Relaxed structures: Pt3Al2

Films of Pt3Al2 with (0001) faces were cut to different thicknesses. Each has the bulk's composition, and bare surfaces. The in-plane lattice was held at the bulk's, and all atoms relaxed.

Pt3Al2 (P63/mmc), relaxed in PBEsol:
{"group": "P6_3/mmc", "cell": {"a": 5.388, "c": 12.957}, "sites": [["Al", "2b", 0, 0, 0.25], ["Al", "2c", "1/3", "2/3", 0.25], ["Al", "4f", "1/3", "2/3", 0.5746], ["Pt", "12k", 0.1662, 0.3325, 0.0961]]}

The (0001) surface of Pt3Al2 (P63/mmc), 6.5 Å film, relaxed in r2SCAN:
10
Lattice="5.4043 0 0 -2.7022 4.6803 0 0 0 17.5445" pbc="T T F"
Al 0 3.12 6.752
Pt 1.351 0.78 6.851
Pt 4.053 0.78 6.851
Pt 2.702 3.12 6.851
Al 0 0 8.772
Al 2.702 1.56 8.772
Pt 1.351 0.78 10.694
Pt 4.053 0.78 10.694
Pt 2.702 3.12 10.694
Al 0 3.12 10.792

The (0001) surface of Pt3Al2 (P63/mmc), 6.5 Å film, relaxed in PBEsol:
10
Lattice="5.3876 0 0 -2.6938 4.6658 0 0 0 17.5445" pbc="T T F"
Pt 1.347 0.778 6.845
Pt 4.041 0.778 6.845
Al 0 3.111 6.778
Pt 2.694 3.111 6.845
Al 0 0 8.772
Al 2.694 1.555 8.772
Pt 1.347 0.778 10.699
Pt 4.041 0.778 10.699
Pt 2.694 3.111 10.699
Al 0 3.111 10.766

The (0001) surface of Pt3Al2 (P63/mmc), 13.0 Å film, relaxed in r2SCAN:
20
Lattice="5.4043 0 0 -2.7022 4.6803 0 0 0 24.0229" pbc="T T F"
Al 0 3.12 6.724
Pt 1.351 0.78 6.827
Pt 4.053 0.78 6.827
Pt 2.702 3.12 6.827
Al 0 0 8.743
Al 2.702 1.56 8.764
Pt 1.346 0.777 10.729
Pt 4.059 0.777 10.729
Pt 2.702 3.127 10.729
Al 0 3.12 11.064
Al 2.702 1.56 12.959
Pt 0 1.554 13.294
Pt -1.357 3.903 13.294
Pt 1.357 3.903 13.294
Al 0 0 15.28
Al 0 3.12 15.259
Pt 0 1.56 17.196
Pt -1.351 3.9 17.196
Pt 1.351 3.9 17.196
Al 2.702 1.56 17.299

The (0001) surface of Pt3Al2 (P63/mmc), 13.0 Å film, relaxed in PBEsol:
20
Lattice="5.3876 0 0 -2.6938 4.6658 0 0 0 24.0229" pbc="T T F"
Pt 1.347 0.777 6.835
Pt 4.041 0.777 6.835
Al 0 3.111 6.753
Pt 2.694 3.111 6.835
Al 0 0 8.76
Al 2.694 1.555 8.779
Pt 1.342 0.775 10.752
Pt 4.046 0.775 10.752
Pt 2.694 3.116 10.752
Al 0 3.111 11.04
Al 2.694 1.555 12.983
Pt 0 1.549 13.271
Pt -1.352 3.891 13.271
Pt 1.352 3.891 13.271
Al 0 3.111 15.244
Al 0 0 15.263
Pt 0 1.555 17.188
Pt -1.347 3.888 17.188
Pt 1.347 3.888 17.188
Al 2.694 1.555 17.27

The (0001) surface of Pt3Al2 (P63/mmc), 19.4 Å film, relaxed in r2SCAN:
30
Lattice="5.4043 0 0 -2.7022 4.6803 0 0 0 30.5014" pbc="T T F"
Al 0 3.12 6.708
Pt 1.351 0.78 6.808
Pt 4.053 0.78 6.808
Pt 2.702 3.12 6.808
Al 0 0 8.724
Al 2.702 1.56 8.75
Pt 1.344 0.776 10.713
Pt 4.06 0.776 10.713
Pt 2.702 3.128 10.713
Al 0 3.12 11.068
Al 2.702 1.56 12.937
Pt 0 1.554 13.268
Pt -1.357 3.903 13.268
Pt 1.357 3.903 13.268
Al 0 0 15.251
Al 0 3.12 15.251
Pt 0 1.554 17.234
Pt -1.357 3.903 17.234
Pt 1.357 3.903 17.234
Al 2.702 1.56 17.564
Al 0 3.12 19.434
Pt 1.344 0.776 19.788
Pt 4.06 0.776 19.788
Pt 2.702 3.128 19.788
Al 0 0 21.777
Al 2.702 1.56 21.751
Pt 1.351 0.78 23.693
Pt 4.053 0.78 23.693
Pt 2.702 3.12 23.693
Al 0 3.12 23.793

The (0001) surface of Pt3Al2 (P63/mmc), 19.4 Å film, relaxed in PBEsol:
30
Lattice="5.3876 0 0 -2.6938 4.6658 0 0 0 30.5014" pbc="T T F"
Pt 1.347 0.778 6.831
Pt 4.041 0.778 6.831
Al 0 3.111 6.751
Pt 2.694 3.11 6.831
Al 0 0 8.756
Al 2.694 1.555 8.779
Pt 1.34 0.774 10.751
Pt 4.047 0.774 10.751
Pt 2.694 3.118 10.751
Al 0 3.111 11.058
Al 2.694 1.555 12.974
Pt 0 1.55 13.26
Pt -1.352 3.891 13.26
Pt 1.352 3.891 13.26
Al 0 0 15.251
Al 0 3.111 15.251
Pt 0 1.55 17.242
Pt -1.352 3.891 17.242
Pt 1.352 3.891 17.242
Al 2.694 1.555 17.527
Al 0 3.111 19.444
Pt 1.34 0.774 19.751
Pt 4.047 0.774 19.751
Pt 2.694 3.118 19.751
Al 0 0 21.746
Al 2.694 1.555 21.723
Pt 1.347 0.778 23.67
Pt 4.041 0.778 23.67
Pt 2.694 3.11 23.67
Al 0 3.111 23.75
